Relaxed structures: Sr8Ta4PN11

A second P atom was put on N sites at different distances from the first, in P-doped Sr2TaN3. All runs used one cell of 24 atoms, in which the atoms and the lattice relaxed.

Sr8Ta4PN11 (C2), relaxed in HSE06:
{"group": "C2", "cell": {"a": 6.248, "b": 11.247, "c": 12.873, "beta": 90.8}, "sites": [["N", "2a", 0, 0.0046, 0], ["N", "2a", 0, 0.4242, 0], ["N", "2b", 0, 0.9747, 0.5], ["N", "4c", 0.1613, 0.3417, 0.6424], ["N", "4c", 0.163, 0.6597, 0.1242], ["N", "4c", 0.1792, 0.089, 0.289], ["N", "4c", 0.2069, 0.9031, 0.8006], ["P", "2b", 0, 0.6127, 0.5], ["Sr", "4c", 0.2178, 0.8835, 0.1668], ["Sr", "4c", 0.219, 0.1194, 0.6849], ["Sr", "4c", 0.2386, 0.3067, 0.3795], ["Sr", "4c", 0.2473, 0.6968, 0.8889], ["Ta", "4c", 0.2343, 0.5011, 0.0832], ["Ta", "4c", 0.2427, 0.991, 0.4042]]}

Sr8Ta4PN11 (C2), relaxed in PBEsol:
{"group": "C2", "cell": {"a": 6.195, "b": 11.153, "c": 12.783, "beta": 91.08}, "sites": [["N", "2a", 0, 0.9746, 0], ["N", "2b", 0, 0.0064, 0.5], ["N", "2b", 0, 0.4169, 0.5], ["N", "4c", 0.1564, 0.6605, 0.6246], ["N", "4c", 0.1588, 0.34, 0.1434], ["N", "4c", 0.179, 0.0895, 0.7878], ["N", "4c", 0.2045, 0.9041, 0.2993], ["P", "2a", 0, 0.6155, 0], ["Sr", "4c", 0.2168, 0.8839, 0.6665], ["Sr", "4c", 0.2198, 0.1184, 0.1846], ["Sr", "4c", 0.2403, 0.3065, 0.8796], ["Sr", "4c", 0.2477, 0.1985, 0.6098], ["Ta", "4c", 0.232, 0.501, 0.5826], ["Ta", "4c", 0.2448, 0.991, 0.9045]]}

Sr8Ta4PN11 (C2), relaxed in r2SCAN:
{"group": "C2", "cell": {"a": 6.244, "b": 11.252, "c": 12.877, "beta": 90.89}, "sites": [["N", "2a", 0, 0.0041, 0], ["N", "2a", 0, 0.4216, 0], ["N", "2b", 0, 0.9754, 0.5], ["N", "4c", 0.1619, 0.341, 0.6419], ["N", "4c", 0.1623, 0.66, 0.1233], ["N", "4c", 0.18, 0.0889, 0.2883], ["N", "4c", 0.2074, 0.904, 0.8], ["P", "2b", 0, 0.6123, 0.5], ["Sr", "4c", 0.2184, 0.8838, 0.1667], ["Sr", "4c", 0.2197, 0.119, 0.6851], ["Sr", "4c", 0.2393, 0.3067, 0.3802], ["Sr", "4c", 0.25, 0.6977, 0.8902], ["Ta", "4c", 0.2337, 0.5008, 0.0828], ["Ta", "4c", 0.2432, 0.9913, 0.4043]]}

Sr4Ta2PN5 (P1), close pair, relaxed in HSE06:
24
Lattice="-6.2644 -0.1596 -0.1648 -2.9901 5.6747 0.0827 0.1809 -0.3686 -13.3164" pbc="T T T"
N -4.926 0.375 -13.06
Sr -1.198 0.864 -12.499
N -7.055 3.217 -12.132
Sr -4.568 2.916 -11.728
Ta -7.666 4.887 -11.521
N -3.111 4.854 -10.408
P -3.216 0.488 -10.106
Ta -4.29 5.206 -8.916
Sr -7.319 3.586 -8.267
N -4.785 3.641 -8.097
Sr -4.205 1.321 -7.384
P -0.929 1.016 -7.135
N -7.341 4.517 -5.908
Sr -4.695 4.24 -5.438
N -4.182 1.767 -4.785
Ta -4.637 -0.083 -4.461
Sr -1.554 2.313 -4.436
N -3.171 5.454 -3.412
N -6.313 4.859 -3.095
Ta -4.694 5.545 -2.155
Sr -4.517 2.069 -1.865
N -1.967 1.709 -1.728
Sr -7.964 4.091 -1.227
N -4.298 4.413 -0.69

Sr4Ta2PN5 (P1), close pair, relaxed in PBEsol:
24
Lattice="-6.2216 -0.0748 -0.016 -3.0461 5.6314 0.0289 0.4857 -0.0857 -12.9796" pbc="T T T"
N -4.582 0.788 -12.573
Sr -0.822 1.215 -12.179
N -6.669 3.639 -11.649
Sr -4.209 3.286 -11.341
Ta -7.262 5.329 -11.048
N -2.641 5.175 -9.896
P -2.652 1.078 -9.829
Ta -4.097 5.366 -8.619
Sr -7.224 3.492 -8.218
N -4.723 3.714 -8.034
Sr -4.105 1.356 -7.257
P -0.788 1.068 -6.711
N -7.339 4.612 -5.866
Sr -4.778 4.213 -5.333
N -4.086 1.852 -4.618
Ta -4.611 0.018 -4.34
Sr -1.621 2.437 -4.272
N -3.192 5.405 -3.361
N -6.349 4.818 -3.061
Ta -4.736 5.547 -2.144
Sr -4.525 2.133 -1.787
N -1.968 1.763 -1.662
Sr -7.954 4.227 -1.085
N -4.321 4.458 -0.642

Sr4Ta2PN5 (P1), close pair, relaxed in r2SCAN:
24
Lattice="-6.2566 -0.1477 -0.1461 -2.9973 5.6778 0.075 0.2199 -0.3306 -13.3029" pbc="T T T"
N -4.876 0.43 -13.036
Sr -1.165 0.904 -12.484
N -7.012 3.272 -12.095
Sr -4.518 2.964 -11.696
Ta -7.62 4.953 -11.492
N -3.066 4.906 -10.385
P -3.162 0.553 -10.086
Ta -4.269 5.244 -8.901
Sr -7.317 3.593 -8.296
N -4.773 3.661 -8.103
Sr -4.191 1.334 -7.37
P -0.917 1.035 -7.103
N -7.345 4.544 -5.92
Sr -4.682 4.249 -5.435
N -4.157 1.781 -4.76
Ta -4.617 -0.074 -4.447
Sr -1.537 2.342 -4.418
N -3.158 5.455 -3.402
N -6.296 4.829 -3.11
Ta -4.696 5.554 -2.16
Sr -4.537 2.095 -1.872
N -1.97 1.721 -1.729
Sr -7.956 4.116 -1.213
N -4.304 4.437 -0.678

Sr4Ta2PN5 (P1), middle pair, relaxed in HSE06:
24
Lattice="-6.2692 0.0328 -0.1187 -3.1631 5.8416 -0.1408 0.2763 0.1846 -13.2109" pbc="T T T"
N -4.903 1.078 -12.68
Sr -1.123 1.597 -12.363
N -7.169 4.115 -11.771
Ta -7.726 5.852 -11.301
Sr -4.695 3.613 -11.223
P -2.948 1.417 -9.962
N -2.959 5.738 -9.896
Ta -4.587 5.873 -8.808
Sr -7.706 3.76 -8.531
N -5.176 4.12 -8.351
Sr -4.897 1.535 -7.676
N -1.088 1.082 -7.15
N -8.046 4.792 -6.152
Sr -4.441 4.547 -5.809
N -4.269 1.99 -5.291
Sr -1.718 2.328 -5.01
Ta -4.446 0.21 -4.635
N -5.818 5.713 -3.996
N -5.814 0.155 -3.188
Ta -1.391 0.242 -2.421
Sr -4.507 1.953 -1.766
N -1.78 1.956 -1.761
Sr -7.874 4.445 -1.187
P -4.794 4.596 -0.717

Sr4Ta2PN5 (P1), middle pair, relaxed in PBEsol:
24
Lattice="-6.2331 0.044 -0.1149 -3.1559 5.8018 -0.1219 0.2795 0.1464 -13.064" pbc="T T T"
N -4.863 1.053 -12.583
Sr -1.108 1.562 -12.215
N -7.118 4.057 -11.628
Ta -7.677 5.804 -11.167
Sr -4.676 3.565 -11.058
P -2.937 1.413 -9.846
N -2.964 5.702 -9.791
Ta -4.586 5.821 -8.696
Sr -7.669 3.719 -8.436
N -5.159 4.053 -8.24
Sr -4.871 1.506 -7.583
N -1.082 1.059 -7.043
N -8.023 4.75 -6.103
Sr -4.408 4.502 -5.721
N -4.218 1.977 -5.208
Sr -1.694 2.309 -4.918
Ta -4.419 0.181 -4.578
N -5.811 5.594 -3.912
N -5.785 0.122 -3.146
Ta -1.39 0.216 -2.373
Sr -4.484 1.977 -1.786
N -1.786 1.956 -1.749
Sr -7.819 4.444 -1.187
P -4.767 4.566 -0.643

Sr4Ta2PN5 (P1), middle pair, relaxed in r2SCAN:
24
Lattice="-6.2785 0.0387 -0.1185 -3.1735 5.8441 -0.1315 0.2763 0.1642 -13.1759" pbc="T T T"
N -4.901 1.064 -12.674
Sr -1.123 1.59 -12.327
N -7.186 4.104 -11.721
Ta -7.742 5.852 -11.269
Sr -4.701 3.604 -11.168
P -2.956 1.397 -9.932
N -2.977 5.748 -9.873
Ta -4.601 5.872 -8.773
Sr -7.718 3.753 -8.52
N -5.177 4.106 -8.319
Sr -4.901 1.527 -7.644
N -1.092 1.076 -7.114
N -8.06 4.802 -6.155
Sr -4.445 4.545 -5.772
N -4.269 1.993 -5.242
Sr -1.704 2.337 -4.964
Ta -4.458 0.193 -4.62
N -5.862 5.661 -3.947
N -5.846 0.119 -3.199
Ta -1.404 0.221 -2.406
Sr -4.525 1.975 -1.806
N -1.781 1.962 -1.782
Sr -7.88 4.464 -1.199
P -4.8 4.599 -0.686

Sr4Ta2PN5 (C2/c), far pair, relaxed in HSE06:
{"group": "C2/c", "cell": {"a": 6.546, "b": 11.197, "c": 12.975, "beta": 90.49}, "sites": [["N", "4e", 0, 0.0179, 0.25], ["N", "8f", 0.1579, 0.3456, 0.6127], ["N", "8f", 0.1787, 0.0931, 0.9554], ["P", "4e", 0, 0.3869, 0.25], ["Sr", "8f", 0.2042, 0.121, 0.5728], ["Sr", "8f", 0.2304, 0.3099, 0.8675], ["Ta", "8f", 0.2431, 0.0046, 0.3425]]}

Sr4Ta2PN5 (C2/c), far pair, relaxed in PBEsol:
{"group": "C2/c", "cell": {"a": 6.484, "b": 11.105, "c": 12.894, "beta": 90.2}, "sites": [["N", "4e", 0, 0.019, 0.75], ["N", "8f", 0.1543, 0.3438, 0.1118], ["N", "8f", 0.1785, 0.0929, 0.4564], ["P", "4e", 0, 0.3838, 0.75], ["Sr", "8f", 0.2048, 0.1199, 0.0731], ["Sr", "8f", 0.2327, 0.3093, 0.3673], ["Ta", "8f", 0.2455, 0.005, 0.8419]]}

Sr4Ta2PN5 (C2/c), far pair, relaxed in r2SCAN:
{"group": "C2/c", "cell": {"a": 6.551, "b": 11.203, "c": 12.974, "beta": 90.41}, "sites": [["N", "4e", 0, 0.0177, 0.75], ["N", "8f", 0.1575, 0.3451, 0.1132], ["N", "8f", 0.1792, 0.0927, 0.456], ["P", "4e", 0, 0.3871, 0.75], ["Sr", "8f", 0.2042, 0.1205, 0.0728], ["Sr", "8f", 0.2313, 0.3098, 0.3667], ["Ta", "8f", 0.2437, 0.0045, 0.8422]]}
